Relaxed structures: Sr3PbO

In Sr3PbO, a fraction x of the Pb atoms was replaced by Sn. Every composition used one cell of 10 atoms with 2 of these sites, and the atoms and the lattice relaxed.

Sr3PbO (Pm-3m), relaxed in PBEsol (VASP):
{"group": "Pm-3m", "cell": {"a": 5.125}, "sites": [["O", "1b", 0.5, 0.5, 0.5], ["Pb", "1a", 0, 0, 0], ["Sr", "3c", 0, 0.5, 0.5]]}

Sr6SnPbO2 (Fm-3m), relaxed in PBEsol (VASP):
{"group": "Fm-3m", "cell": {"a": 10.224}, "sites": [["O", "8c", 0.25, 0.25, 0.25], ["Pb", "4b", 0, 0, 0.5], ["Sn", "4a", 0, 0, 0], ["Sr", "24d", 0, 0.25, 0.25]]}

Sr6SnPbO2 (Fm-3m), relaxed in PBEsol+D3(BJ) (SIESTA):
{"group": "Fm-3m", "cell": {"a": 10.082}, "sites": [["O", "8c", 0.25, 0.25, 0.25], ["Pb", "4b", 0, 0, 0.5], ["Sn", "4a", 0, 0, 0], ["Sr", "24d", 0, 0.25, 0.25]]}
